Relaxed structures: CdSnO3

The amount of Sb in CdSnO3 was varied, by putting it in place of one Sn atom in cells of 30 and 20 atoms. In each cell the atoms and the lattice relaxed.

Sb substituting for Sn in CdSnO3 (C2/m), 16.7% Sb, relaxed in PBEsol (VASP):
30
Lattice="0 7.4014 -0.0221 -4.9008 1.7241 -5.7639 -4.9008 -1.7241 5.7639" pbc="T T T"
Sn -4.909 7.318 -4.039
O -4.896 5.319 -3.861
O -4.808 1.888 -3.259
O -3.267 7.232 -2.456
O -6.513 7.253 -2.521
O -3.267 3.737 -1.864
O -6.525 3.781 -1.907
Sn -6.542 1.789 -1.756
Sb -3.267 1.776 -1.801
Cd -8.168 5.249 -1.584
Cd -4.905 5.253 -1.579
Cd -1.63 5.253 -1.579
O -8.168 1.529 -0.52
O -4.838 1.568 -0.547
O -1.697 1.568 -0.547
O -8.168 5.812 0.505
O -4.906 5.867 0.491
O -1.629 5.867 0.491
Cd -8.168 2.149 1.548
Cd -4.876 2.17 1.558
Cd -1.658 2.17 1.558
Sn -6.527 5.594 1.725
Sn -3.267 5.639 1.727
O -6.54 3.594 1.902
O -3.267 3.641 1.898
O -6.627 0.164 2.505
O -3.267 0.191 2.476
O -4.923 5.529 3.243
O -4.91 2.057 3.856
Sn -4.893 0.065 4.008

Sb substituting for Sn in CdSnO3 (C2/m), 25% Sb, relaxed in PBEsol (VASP):
20
Lattice="-1.6805 1.7384 -5.7675 6.5475 -0.046 0.034 0.0566 -7.4497 0.0094" pbc="T T T"
O -0.012 0.14 -5.24
O 3.26 0.147 -5.229
Cd -0.034 -3.531 -4.205
Cd 3.253 -3.518 -4.187
Sn 1.618 -0.088 -4.001
Sn 4.886 -0.107 -3.988
O 1.604 -2.091 -3.82
O 4.907 -2.104 -3.796
O 1.599 -5.565 -3.24
O 5.033 -5.589 -3.219
O 3.242 -0.16 -2.491
O -0.032 -0.16 -2.444
O 0.031 -3.697 -1.866
O 3.308 -3.683 -1.899
Sb 0.034 -5.665 -1.787
Sn 3.308 -5.676 -1.729
Cd 1.681 -2.206 -1.545
Cd 4.95 -2.221 -1.527
O 1.608 -5.889 -0.527
O 4.99 -5.909 -0.501
